Relaxed structures: Fe2AgAl3

Films of Fe2AgAl3 were cut with (110) or (101) faces. Each has the bulk's composition, and bare surfaces. Indices refer to the conventional cell of the ordered crystal (P4/mmm). The in-plane lattice was held at the bulk's, and all atoms relaxed.

The (110) surface of Fe2AgAl3 (P4/mmm), 8.1 Å film, spin-polarized, relaxed in PBEsol:
24
Lattice="9.4926 0 0 0 4.0426 0 0 0 19.0642" pbc="T T F"
Al 1.905 0 6.421
Al 4.746 0 6.4
Al 7.588 0 6.421
Ag 0 2.021 6.408
Fe 3.37 2.021 6.569
Fe 6.123 2.021 6.569
Ag 0 0 8.511
Fe 3.3 0 8.476
Fe 6.192 0 8.476
Al 1.919 2.021 8.529
Al 7.574 2.021 8.529
Al 4.746 2.021 8.599
Al 1.919 0 10.535
Al 4.746 0 10.465
Al 7.574 0 10.535
Ag 0 2.021 10.554
Fe 3.3 2.021 10.588
Fe 6.192 2.021 10.588
Fe 3.37 0 12.495
Fe 6.123 0 12.495
Al 1.905 2.021 12.643
Al 7.588 2.021 12.643
Ag 0 0 12.657
Al 4.746 2.021 12.664

The (101) surface of Fe2AgAl3 (P4/mmm), 10.9 Å film, spin-polarized, relaxed in PBEsol:
24
Lattice="9.9137 0 0 0 2.8585 0 0 0 23.1228" pbc="T T F"
Ag 8.591 0 6.583
Fe 5.79 0 6.821
Al 0.902 1.429 6.886
Al 3.784 1.429 7.307
Al 7.11 1.429 8.343
Fe 2.143 0 8.371
Fe 5.069 0 8.968
Al 0.594 1.429 9.555
Al 3.254 1.429 10.103
Ag 8.371 0 10.26
Al 5.922 1.429 10.834
Fe 1.542 0 11.267
Fe 4.25 0 11.856
Al 9.784 1.429 12.289
Ag 7.335 0 12.863
Al 2.539 1.429 13.02
Al 5.199 1.429 13.568
Fe 0.724 0 14.155
Fe 3.649 0 14.751
Al 8.596 1.429 14.78
Al 2.009 1.429 15.816
Al 4.89 1.429 16.237
Fe 0.003 0 16.302
Ag 7.115 0 16.54
